Relaxed structures: HfO2

A uniaxial stress strained HfO2 along [100]. Positive strain is tensile. The atoms and the rest of the lattice relaxed, so that the only stress is the imposed one.

HfO2 (Pca21), +1% uniaxial strain along [100], relaxed in PBE (VASP):
{"group": "Pca2_1", "cell": {"a": 5.32, "b": 5.034, "c": 5.072}, "sites": [["Hf", "4a", 0.0337, 0.2664, 0.2391], ["O", "4a", 0.135, 0.0668, 0.883], ["O", "4a", 0.2273, 0.5365, 0.4908]]}

HfO2 (Pca21), +2% uniaxial strain along [100], relaxed in PBE (VASP):
{"group": "Pca2_1", "cell": {"a": 5.373, "b": 5.022, "c": 5.067}, "sites": [["Hf", "4a", 0.0345, 0.2661, 0.2378], ["O", "4a", 0.1356, 0.0651, 0.8835], ["O", "4a", 0.2235, 0.5348, 0.4917]]}

HfO2 (Pca21), +3% uniaxial strain along [100], relaxed in PBE (VASP):
{"group": "Pca2_1", "cell": {"a": 5.426, "b": 5.014, "c": 5.066}, "sites": [["Hf", "4a", 0.0356, 0.2653, 0.2357], ["O", "4a", 0.1366, 0.0623, 0.8847], ["O", "4a", 0.218, 0.5318, 0.4926]]}

HfO2 (Pca21), +3% uniaxial strain along [100], other dimensions held, relaxed in PBE (VASP):
{"group": "Pca2_1", "cell": {"a": 5.426, "b": 5.048, "c": 5.079}, "sites": [["Hf", "4a", 0.0357, 0.2642, 0.234], ["O", "4a", 0.1378, 0.0598, 0.8864], ["O", "4a", 0.2146, 0.5287, 0.4925]]}
